InAlSn4P2 (P-6m2)

InAlSn4P2 was built from InAlSn4N2 (P-6m2; itself made from Ti2AlN by substitution) by replacing N by P.

Method
The DFT code relaxed the cell in PBEsol, with the DFT code's soft PAW datasets, plane waves to 420 eV, Gaussian smearing of 0.1 eV. A copy was also relaxed with the machine-learned potential SevenNet-0 and r2SCAN.

Computing times, on virtual CPUs of a shared Intel Xeon (Granite Rapids) server
Method | k-points | One run
PBEsol | 14×14×2 | 2.5 min on 1 CPU
r2SCAN | 14×14×2 | 98 s on 1 CPU
SevenNet-0 | n/a | under 1 s on 1 CPU
One run is the wall time to compute the 8-atom cell from scratch, at fixed geometry with those k-points, plus any analysis of its bands, orbitals and charges, which differs between methods.

The cell's proportions changed by 29% as it relaxed. The density of states is a broadened average over interpolated bands, and can be 20% or more from the value at the Fermi level itself. The formation energy's elemental references include orthorhombic P.

Properties
Method | Formation energy (eV/atom) | Volume per atom (Å³) | Bulk modulus (GPa) | Density of states at E_F (states/eV per atom)
PBEsol | 0.034 | 23.35 | n/a | 0.49
SevenNet-0 | 0.086 | 25.10 | 38 | n/a
r2SCAN | n/a | 24.05 | n/a | 0.46

It has no band gap in PBEsol. With 18×18×3 k-points in place of 14×14×2, PBEsol gives a density of states at E_F of 0.40 states/eV per atom.

Stability
At 0 K, SevenNet-0 finds no imaginary vibration in a supercell of 32 atoms. In PBEsol it is unstable against its elements.

Structure
The crystal is hexagonal, P-6m2 (No. 187), with a = 3.785 Å, c = 15.057 Å. Its sites are P 2h (1/3, 2/3, 0.2576); Al 1f (2/3, 1/3, 1/2); In 1a (0, 0, 0); Sn 2i (2/3, 1/3, 0.1521), 2g (0, 0, 0.3710).